Crystal record: MnFeCO4 (Pnma)

The starting structure is that of MgGaBO4 (Pnma), with Ga replaced by Fe, Mg replaced by Mn, and B replaced by C.

VASP relaxed the atoms and the lattice in PBE+U, with PBE PAW potentials (C, O, Mn_pv, Fe_pv), a 520 eV cutoff, Gaussian smearing of 0.05 eV, U = 3.9 eV on Mn d, U = 5.3 eV on Fe d and 3×7×3 k-points along the computed cell's own vectors. r2SCAN was run once at that geometry, with no U, from the same starting spins. The spins are collinear and spin–orbit coupling is left out, so no moment has an orbital part. An atom's moment is the part within a sphere round it, so the atoms' moments needn't add up to the cell's. In a test, such moments on V to Ni lay typically 0.2 to 0.4 μB from measured ordered moments. In a test, a search of spin orders like the one below ended with antiparallel spins for three in four known antiferromagnets, and with parallel ones for seven in eight ferromagnets.

Computing times, on virtual CPUs of a shared Intel Xeon server
Method | k-points | Work | Runs | Total CPU time
PBE+U (VASP) | 3×7×3 | 1 cell of 28 atoms, relaxed | 18 | 29 h
r2SCAN (VASP) | 3×7×3 | 1 cell of 28 atoms, fixed geometry | 1 | 3.2 h
A total includes any relaxation, mostly from another method's geometry, and further runs for band edges, spin states, other properties or references, whose cells and meshes can differ.

A machine-learned potential finds that the relaxed structure, once disturbed, distorts and gains about 20 meV per atom or more. The PBE+U formation energy is against the pure elements, each relaxed by the same method but with no U on Mn or Fe. It includes the fitted corrections of Wang et al. (2021) that the Materials Project uses: −0.687 eV for each O, −1.668 eV for each Mn and −2.256 eV for each Fe. In a test on known compounds, such values lay typically 0.05 eV per atom from measured enthalpies, and over 0.18 in one case of ten. It doesn't show whether the crystal is stable against other compounds.

The crystal is orthorhombic (Pnma). Its 28-atom cell in JSON:
{"lattice_angstrom": [[9.6392, 0.0, 0.0], [0.0, 3.5407, 0.0], [0.0, 0.0, 9.4432]], "species": ["C", "C", "C", "C", "O", "O", "O", "O", "O", "O", "O", "O", "O", "O", "O", "O", "O", "O", "O", "O", "Mn", "Mn", "Mn", "Mn", "Fe", "Fe", "Fe", "Fe"], "fractional": [[0.6606, 0.25, 0.1215], [0.3394, 0.75, 0.8785], [0.8394, 0.75, 0.6215], [0.1606, 0.25, 0.3785], [0.0089, 0.25, 0.8793], [0.9911, 0.75, 0.1207], [0.4911, 0.75, 0.3793], [0.5089, 0.25, 0.6207], [0.5262, 0.25, 0.1263], [0.4738, 0.75, 0.8737], [0.9738, 0.75, 0.6263], [0.0262, 0.25, 0.3737], [0.7248, 0.25, 0.0012], [0.2752, 0.75, 0.9988], [0.7752, 0.75, 0.5012], [0.2248, 0.25, 0.4988], [0.7318, 0.25, 0.2411], [0.2682, 0.75, 0.7589], [0.7682, 0.75, 0.7411], [0.2318, 0.25, 0.2589], [0.6062, 0.25, 0.8065], [0.3938, 0.75, 0.1935], [0.8938, 0.75, 0.3065], [0.1062, 0.25, 0.6935], [0.5917, 0.25, 0.4234], [0.4083, 0.75, 0.5766], [0.9083, 0.75, 0.9234], [0.0917, 0.25, 0.0766]]}

Spin moments in μB, in the same order of atoms:
PBE+U: −0.02 0.02 0.02 −0.02 0.00 0.00 0.00 0.00 −0.02 0.02 0.02 −0.02 −0.01 0.01 0.01 −0.01 −0.01 0.01 0.01 −0.01 4.62 −4.62 −4.62 4.62 3.72 −3.72 −3.72 3.72
r2SCAN: −0.02 0.02 0.02 −0.02 0.00 0.00 0.00 0.00 −0.03 0.03 0.03 −0.03 −0.01 0.01 0.01 −0.01 −0.01 0.01 0.01 −0.01 4.54 −4.54 −4.54 4.54 3.59 −3.59 −3.59 3.59

Net spin moment of the 28-atom cell: PBE+U gives 0.00 μB, r2SCAN gives 0.00 μB
Formation energy: PBE+U gives −1.801 eV/atom
Volume: PBE+U gives 11.51 Å³ per atom

In PBE+U the state given has antiparallel spins that cancel, and a gap at the computed k-points. Its spins started with sizes of 5 μB on Mn and 5 μB on Fe. The crystal was first relaxed from a start with parallel spins, and two other patterns of signs were then tried at that geometry. The lower lay 75 meV per atom of Fe or Mn below the first state, so it was relaxed in its turn and is the one given. The first had parallel spins, with a net moment of 36.00 μB for this cell. An order that wasn't tried may lie lower. The relaxation kept the symmetry of the atoms and their starting spins. Any distortions of under 0.02 Å were then averaged out.